Trigonal TaSi5C4Ge2 from first principles

This crystal was modelled from SnSi5C4Ge2 (P3m1; itself made from SiC by substitution) by replacing Sn by Ta.

PBEsol: plane-wave DFT, gave the structure
SevenNet-0: machine-learned potential, relaxed for itself

Computing times, on virtual CPUs of a shared Intel Xeon (Granite Rapids) server
Method | k-points | One run
PBEsol | 11×11×2 | 1.7 min on 1 CPU
r2SCAN | 11×11×2 | 8.4 min on 1 CPU
SevenNet-0 | n/a | 1.2 s on 1 CPU
One run is the wall time to compute the 12-atom cell from scratch, at fixed geometry with those k-points, plus any analysis of its bands, orbitals and charges, which differs between methods.

A machine-learned potential finds that this structure, once disturbed, distorts and gains at least 100 meV per atom. The density of states is a broadened average over interpolated bands, and can be 20% or more from the value at the Fermi level itself. The formation energy's elemental references include diamond-cubic C.

Trigonal, P3m1 (No. 156), with a = 3.195 Å, c = 18.185 Å
C 1b (1/3, 2/3, 0.8860), 1b (1/3, 2/3, 0.3641), 1c (2/3, 1/3, 0.7491), 1c (2/3, 1/3, 0.0232)
Si 1c (2/3, 1/3, 0.8516), 1a (0, 0, 0.3336), 1c (2/3, 1/3, 0.1262), 1b (1/3, 2/3, 0.4688), 1b (1/3, 2/3, 0.9893)
Ge 1a (0, 0, 0.2022), 1a (0, 0, 0.5557)
Ta 1a (0, 0, 0.6963)

Method | Formation energy (eV/atom) | Volume per atom (Å³) | Density of states within 0.4 eV of E_F (states/eV per atom)
PBEsol | 0.190 | 13.40 | 0.29
SevenNet-0 | 0.100 | 13.71 | n/a

It has no band gap in PBEsol.

At 0 K, SevenNet-0 finds it unstable, with imaginary vibration at the zone centre (down to 29i cm⁻¹). In PBEsol it is unstable against its elements.